Relaxed structures: In2Al2SeS3

In In2Al2SeS3, every In atom was replaced by Ag or Tl. Each began in the structure of In2Al2SeS3, and the atoms and the lattice relaxed within its symmetry.

In2Al2SeS3 (C2/m), relaxed in PBEsol (VASP):
{"group": "C2/m", "cell": {"a": 10.507, "b": 5.818, "c": 13.55, "beta": 94.08}, "sites": [["Al", "4g", 0, 0.2584, 0], ["Al", "4h", 0, 0.2533, 0.5], ["In", "4i", 0.2281, 0, 0.2848], ["In", "4i", 0.2407, 0, 0.771], ["S", "4i", 0.0042, 0, 0.3733], ["S", "4i", 0.1649, 0.5, 0.5166], ["S", "4i", 0.1654, 0.5, 0.0264], ["Se", "4i", 0.0094, 0, 0.8631]]}

Ag2Al2SeS3 (C2/m), held on the lattice of In2Al2SeS3, relaxed in PBEsol (VASP):
{"group": "C2/m", "cell": {"a": 10.505, "b": 5.817, "c": 13.549, "beta": 94.06}, "sites": [["Ag", "4i", 0.1906, 0, 0.3905], ["Ag", "4i", 0.1935, 0, 0.8924], ["Al", "4g", 0, 0.2483, 0], ["Al", "4h", 0, 0.245, 0.5], ["S", "4i", 0.0413, 0, 0.6286], ["S", "4i", 0.1553, 0.5, 0.9674], ["S", "4i", 0.1554, 0.5, 0.4711], ["Se", "4i", 0.0467, 0, 0.1401]]}
